Computed properties of Ni3GaBi (P-6m2)

Ni3GaBi was modelled from Ni3InBi (P-6m2; itself made from Ni3InSb by substitution) by replacing In by Ga.

How was it computed?
We optimised the atoms and lattice with plane-wave PBE in GPAW, keeping the symmetry. For comparison we relaxed it with the machine-learned potential MACE-MPA-0.

Computing times, on virtual CPUs of a shared server
Method | k-points | One run
PBE (GPAW) | 9×9×7 | 1.9 min on 2 CPUs
r2SCAN+rVV10 (VASP) | 9×9×7 | not given
MACE-MPA-0 | n/a | under 1 s on 1 CPU
One run is the wall time to compute the 5-atom cell from scratch, at fixed geometry with those k-points, plus any analysis of its bands, orbitals and charges, which differs between methods.

A machine-learned potential finds that this structure, once disturbed, distorts and gains at least 99 meV per atom. The density of states is a broadened average over interpolated bands, and can be 20% or more from the value at the Fermi level itself. The properties listed below are for a state with no moment on Ni.

Where are the atoms?
The crystal is hexagonal (P-6m2). Its primitive cell in POSCAR format:
Ni3GaBi
1.0
4.2671 0 0
-2.1336 3.6954 0
0 0 4.9628
Ni Ga Bi
3 1 1
Direct
0.3333 0.6667 0.759
0.3333 0.6667 0.241
0 0 0.5
0 0 0
0.6667 0.3333 0.5

What does the calculation predict?
Property | PBE | MACE-MPA-0
Formation energy (eV/atom) | 0.052 | 0.048
Volume per atom (Å³) | 15.65 | 15.78
Bulk modulus (GPa) | n/a | 112
Density of states at E_F (states/eV per atom) | 0.63 | n/a
Highest phonon at Γ (cm⁻¹) | n/a | 236

It has no band gap in PBE, and the states at the Fermi level are mainly Ni d.

What is known of its stability?
At 0 K, local-orbital LDA in the program SIESTA finds no imaginary vibration at the zone centre, though MACE-MPA-0 finds a vibration that is very soft or unstable. In PBE it is unstable against its elements.